Trigonal Hg3Zn2STe4 from first principles

This crystal was derived from Cd3Zn2STe4 (R3m; itself made from CdTe by substitution) by replacing Cd by Hg.

Method
Our DFT code relaxed the cell in r2SCAN, with our DFT code's soft PAW datasets, plane waves to 500 eV, Gaussian smearing of 0.02 eV. A copy was also relaxed with the hybrid HSE06 (our DFT code) and PBEsol (our DFT code).

Computing times, on virtual CPUs of a shared AMD EPYC server
Method | k-points | One run
r2SCAN (our DFT code) | 7×7×7 | 3.7 min on 1 CPU
r2SCAN (VASP) | 7×7×7 | not given
PBEsol (our DFT code) | 7×7×7 | 2.1 min on 1 CPU
r2SCAN+rVV10 (our DFT code) | 7×7×7 | 2 min on 2 CPUs
MS1 (VASP) | 7×7×7 | not given
HSE06 (our DFT code) | 4×4×4 | 86 s on 4 CPUs
HISS (our DFT code) | 4×4×4 | 88 s on 4 CPUs
One run is the wall time to compute the 10-atom cell from scratch, at fixed geometry with those k-points, plus any analysis of its bands, orbitals and charges, which differs between methods. Semilocal runs correct the energies, forces and stresses of HSE06 (our DFT code) and HISS (our DFT code) for a coarse k-mesh, and a single run's time leaves them out.

A machine-learned potential finds that this structure, once disturbed, distorts and gains at least 30 meV per atom. Spin-orbit coupling is left out of the properties listed below, though the crystal holds Hg and Te. The formation energy's elemental references include the S8 molecule. The HSE06 k-mesh is coarse, which can put its gap about 0.1 eV off.

Structure
The crystal is trigonal (R3m). Its primitive cell in extended XYZ format, in Å:
10
Lattice="-2.2078 3.824 0 2.2078 3.824 0 -2.2078 -1.2747 -18.2362" pbc="T T T"
S -2.208 3.824 -3.02
Zn 0 5.099 -3.556
Zn 0 2.549 -7.02
Hg -2.208 3.824 -0.466
Hg -2.208 3.824 -10.805
Hg -2.208 1.275 -14.755
Te 0 5.099 -6.195
Te 0 2.549 -9.656
Te -2.208 3.824 -13.599
Te -2.208 1.275 -17.549

Properties
Band gap (eV): r2SCAN gives 0.00, HSE06 gives 0.27, PBEsol gives 0.00
Formation energy (eV/atom): r2SCAN gives −0.309, HSE06 gives −0.375, PBEsol gives −0.220
Volume per atom (Å³): r2SCAN gives 30.79, HSE06 gives 30.92, PBEsol gives 30.01

It has no band gap in r2SCAN. The hybrid HISS in our DFT code disagrees on the band gap, giving 0.59 eV.

Stability
At 0 K, the machine-learned potential PET-OMAD-S finds a vibration that is very soft or unstable.